Relaxed structures: SbTeBr

One point defect at a time was put into SbTeBr: Br vacancy; Te-on-Br antisite; Te vacancy. The perfect cell has 36 atoms. Its lattice was held, and the atoms relaxed.

A neutral Br vacancy in SbTeBr (C2/m), 36-atom cell, relaxed in r2SCAN+D3(BJ):
35
Lattice="4.3612 -6.2727 6.3189 -4.3612 -6.2727 -6.3189 10.6452 -6.2727 -6.6274" pbc="T T T"
Te 2.283 -10.492 -8.345
Sb 7.736 -14.401 -8.177
Sb 7.736 -10.69 -8.177
Sb 0.273 -8.365 -8.091
Br 5.488 -8.521 -7.911
Br 8.312 -14.62 -5.158
Br 8.312 -10.471 -5.158
Br 0.797 -8.357 -5.053
Br 8.308 -6.273 -5.123
Sb 6.065 -12.545 -5.004
Sb 6.039 -8.356 -4.923
Sb -1.428 -6.273 -4.773
Te 11.511 -16.767 -4.728
Te 11.477 -12.545 -4.747
Te 11.511 -8.324 -4.728
Te 3.995 -6.273 -4.677
Te 4.009 -10.453 -4.647
Te 6.718 -12.545 -2.183
Te 6.644 -8.326 -2.027
Sb 12.001 -12.545 -1.859
Te -0.715 -6.273 -1.888
Sb 4.635 -10.453 -1.772
Te -1.006 -10.448 -1.751
Te -1.006 -2.098 -1.751
Sb 4.588 -6.273 -1.743
Br 9.849 -10.297 -1.592
Br 2.364 -12.545 -1.439
Br 2.386 -8.447 -1.417
Br 2.386 -4.099 -1.417
Br 5.166 -6.273 1.225
Br 5.158 -10.461 1.266
Sb 10.401 -10.462 1.396
Sb 2.878 -8.37 1.672
Te 8.371 -8.365 1.672
Sb 2.878 -4.176 1.672

A neutral Br vacancy in SbTeBr (C2/m), 36-atom cell, relaxed in rVV10:
35
Lattice="4.1644 -6.3934 6.2877 -4.1644 -6.3934 -6.2877 10.685 -6.3934 -6.9536" pbc="T T T"
Sb 7.872 -14.724 -8.439
Sb 7.872 -10.85 -8.439
Te 2.532 -10.703 -8.449
Br 5.6 -8.64 -8.152
Sb 0.498 -8.515 -8.186
Br 8.371 -14.925 -5.383
Br 8.371 -10.648 -5.383
Br 8.347 -6.393 -5.349
Sb 6.069 -12.787 -5.231
Te 11.415 -17.085 -5.094
Te 11.394 -12.787 -5.125
Br 0.93 -8.526 -5.102
Sb 6.059 -8.518 -5.115
Te 11.415 -8.489 -5.094
Te 3.97 -6.393 -4.878
Te 3.993 -10.664 -4.839
Sb -1.342 -6.393 -4.778
Te 6.77 -12.787 -2.317
Sb 11.961 -12.787 -2.177
Te 6.697 -8.478 -2.161
Sb 4.663 -10.665 -1.899
Br 9.765 -10.54 -1.864
Sb 4.588 -6.393 -1.884
Te -0.609 -6.393 -1.828
Te -0.846 -10.64 -1.725
Te -0.846 -2.147 -1.725
Br 2.346 -12.787 -1.539
Br 2.362 -8.596 -1.507
Br 2.362 -4.191 -1.507
Br 5.095 -10.654 1.186
Sb 10.224 -10.663 1.173
Br 5.078 -6.393 1.154
Te 8.158 -8.516 1.448
Sb 2.79 -8.535 1.598
Sb 2.79 -4.252 1.598

A neutral Te-on-Br antisite in SbTeBr (C2/m), 36-atom cell, relaxed in r2SCAN+D3(BJ):
36
Lattice="4.3612 -6.2727 6.3189 -4.3612 -6.2727 -6.3189 10.6452 -6.2727 -6.6274" pbc="T T T"
Te 2.29 -10.449 -8.333
Sb 7.663 -14.571 -8.208
Sb 7.663 -10.52 -8.208
Sb 0.292 -8.313 -8.053
Te 5.454 -12.545 -7.938
Br 5.501 -8.413 -7.917
Br 8.251 -14.595 -5.235
Br 8.251 -10.496 -5.235
Br 8.296 -6.273 -5.154
Sb 5.976 -12.545 -5.038
Br 0.779 -8.35 -4.971
Sb 6.023 -8.359 -4.883
Te 11.488 -16.727 -4.768
Te 11.488 -8.364 -4.768
Te 11.516 -12.545 -4.738
Sb -1.452 -6.273 -4.704
Te 3.976 -10.451 -4.604
Te 3.981 -6.273 -4.631
Te 6.676 -12.545 -1.963
Te 6.651 -8.369 -2.014
Sb 12.212 -12.545 -1.889
Te -0.793 -10.479 -1.866
Te -0.861 -6.273 -1.853
Te -0.793 -2.066 -1.866
Sb 4.653 -10.505 -1.734
Sb 4.566 -6.273 -1.727
Br 9.863 -10.405 -1.598
Br 2.388 -12.545 -1.465
Br 2.374 -8.325 -1.455
Br 2.374 -4.22 -1.455
Br 5.18 -6.273 1.219
Br 5.14 -10.468 1.348
Sb 10.384 -10.459 1.436
Sb 2.913 -8.371 1.629
Sb 2.913 -4.175 1.629
Te 8.338 -8.367 1.715

A neutral Te-on-Br antisite in SbTeBr (C2/m), 36-atom cell, relaxed in rVV10:
36
Lattice="4.1644 -6.3934 6.2877 -4.1644 -6.3934 -6.2877 10.685 -6.3934 -6.9536" pbc="T T T"
Sb 7.821 -14.855 -8.48
Sb 7.821 -10.719 -8.48
Te 2.546 -10.653 -8.435
Te 5.544 -12.787 -8.211
Sb 0.512 -8.471 -8.151
Br 5.611 -8.544 -8.152
Br 8.313 -14.903 -5.438
Br 8.313 -10.67 -5.438
Br 8.334 -6.393 -5.419
Sb 5.994 -12.787 -5.248
Te 11.394 -17.045 -5.129
Te 11.412 -12.787 -5.126
Sb 6.038 -8.525 -5.088
Te 11.394 -8.529 -5.129
Br 0.911 -8.515 -5.049
Te 3.957 -10.655 -4.8
Te 3.956 -6.393 -4.807
Sb -1.364 -6.393 -4.73
Sb 12.135 -12.787 -2.202
Te 6.744 -12.787 -2.108
Te 6.71 -8.527 -2.147
Sb 4.677 -10.709 -1.863
Br 9.775 -10.636 -1.865
Sb 4.602 -6.393 -1.859
Te -0.663 -10.682 -1.821
Te -0.716 -6.393 -1.808
Te -0.663 -2.105 -1.821
Br 2.371 -12.787 -1.537
Br 2.362 -8.514 -1.532
Br 2.362 -4.272 -1.532
Br 5.076 -10.665 1.239
Sb 10.202 -10.655 1.199
Br 5.103 -6.393 1.176
Te 8.122 -8.525 1.488
Sb 2.811 -8.523 1.568
Sb 2.811 -4.263 1.568

A neutral Te vacancy in SbTeBr (C2/m), 36-atom cell, relaxed in r2SCAN+D3(BJ):
35
Lattice="4.3612 -6.2727 6.3189 -4.3612 -6.2727 -6.3189 10.6452 -6.2727 -6.6274" pbc="T T T"
Sb 7.879 -10.733 -8.519
Te 2.288 -10.483 -8.269
Sb 7.672 -14.727 -8.221
Br 5.485 -12.635 -7.951
Sb 0.168 -8.315 -8.004
Br 5.496 -8.338 -7.857
Br 8.246 -10.424 -5.206
Br 8.293 -6.363 -5.23
Br 8.276 -14.715 -5.113
Br 0.752 -8.378 -5.031
Te 11.434 -16.703 -4.899
Sb 6.056 -12.534 -4.876
Sb 6.052 -8.393 -4.927
Te 11.477 -12.509 -4.81
Te 3.988 -10.49 -4.653
Te 11.556 -8.249 -4.713
Te 3.978 -6.278 -4.631
Sb -1.5 -6.054 -4.223
Sb 12.123 -12.709 -1.951
Te 6.617 -12.489 -1.984
Te 6.593 -8.373 -2.001
Te -0.861 -2.204 -1.973
Te -0.887 -10.512 -1.854
Sb 4.55 -10.457 -1.755
Sb 4.574 -6.28 -1.788
Br 10.028 -10.162 -1.662
Br 2.427 -12.65 -1.473
Br 2.244 -8.289 -1.482
Br 2.324 -4.123 -1.436
Br 5.13 -10.348 1.265
Br 5.084 -6.296 1.326
Sb 2.897 -8.285 1.457
Sb 10.427 -10.453 1.569
Sb 2.93 -4.126 1.594
Te 8.38 -8.37 1.73

A neutral Te vacancy in SbTeBr (C2/m), 36-atom cell, relaxed in rVV10:
35
Lattice="4.1644 -6.3934 6.2877 -4.1644 -6.3934 -6.2877 10.685 -6.3934 -6.9536" pbc="T T T"
Sb 8.018 -10.935 -8.73
Sb 7.82 -15.005 -8.526
Te 2.537 -10.656 -8.382
Br 5.604 -12.841 -8.188
Sb 0.411 -8.468 -8.09
Br 5.617 -8.521 -8.125
Br 8.332 -10.643 -5.49
Br 8.336 -6.438 -5.473
Br 8.346 -14.952 -5.411
Te 11.349 -17.045 -5.217
Te 11.392 -12.762 -5.192
Sb 6.072 -12.769 -5.08
Br 0.885 -8.5 -5.072
Sb 6.066 -8.546 -5.115
Te 11.433 -8.446 -5.108
Te 3.97 -10.674 -4.83
Te 3.98 -6.388 -4.83
Sb -1.407 -6.239 -4.219
Sb 12.062 -12.935 -2.256
Te 6.684 -12.727 -2.122
Te 6.657 -8.526 -2.138
Sb 4.56 -10.659 -1.862
Br 9.918 -10.432 -1.918
Sb 4.599 -6.395 -1.899
Te -0.718 -2.238 -1.902
Te -0.747 -10.701 -1.825
Br 2.251 -8.442 -1.564
Br 2.41 -12.835 -1.512
Br 2.313 -4.241 -1.529
Br 5.051 -10.612 1.193
Br 5.034 -6.409 1.205
Sb 10.244 -10.639 1.311
Sb 2.788 -8.483 1.44
Te 8.16 -8.515 1.514
Sb 2.817 -4.227 1.522
